Computed properties of CsYSn2O6 (P4/mmm)

CsYSn2O6 was derived from CsLaTi2O6 (P4/mmm; itself made from BaTiO3 by substitution) by replacing La by Nd, then replacing Nd by Y, then replacing Ti by Sn.

VASP relaxed the cell in PBE, with PBE PAW potentials (O, Y_sv, Sn_d, Cs_sv), a 520 eV cutoff, Gaussian smearing of 0.1 eV. A copy was also relaxed with the machine-learned potential PET-OMat-S.

Computing times, on virtual CPUs of a shared server
Method | k-points | One run
PBE (VASP) | 8×8×4 | 3.6 min on 2 CPUs
PET-OMat-S | n/a | under 1 s on 1 CPU
One run is the wall time to compute the 10-atom cell from scratch, at fixed geometry with those k-points, plus any analysis of its bands, orbitals and charges, which differs between methods.

A machine-learned potential finds that this structure, once disturbed, distorts and gains at least 60 meV per atom. In PBE, the valence edge lies off the points of symmetry and was only roughly located, which at times puts the hole mass 10% or more off.

data_CsYSn2O6
_symmetry_space_group_name_H-M 'P4/mmm'
_symmetry_Int_Tables_number 123
_cell_length_a 4.126
_cell_length_b 4.126
_cell_length_c 8.243
_cell_angle_alpha 90
_cell_angle_beta 90
_cell_angle_gamma 90
loop_
_atom_site_label
_atom_site_fract_x
_atom_site_fract_y
_atom_site_fract_z
O1 0 0 0
O2 0 0.5 0.2987
O3 0 0 0.5
Sn1 0 0 0.253
Cs1 0.5 0.5 0
Y1 0.5 0.5 0.5

Band gap (eV): PBE gives 0.79
Formation energy (eV/atom): PBE gives −1.940
Volume per atom (Å³): PBE gives 14.03, PET-OMat-S gives 14.05
Bulk modulus (GPa): PET-OMat-S gives 137
Harmonic-mean electron mass (m_e): PBE gives 0.173
Harmonic-mean hole mass (m_e): PBE gives 1.75

In PBE the gap is indirect; the valence edge is mainly O p; the conduction edge is mainly Sn s and O s.

At 0 K, PET-OMat-S finds it unstable, with imaginary vibration at the zone centre (down to 151i cm⁻¹).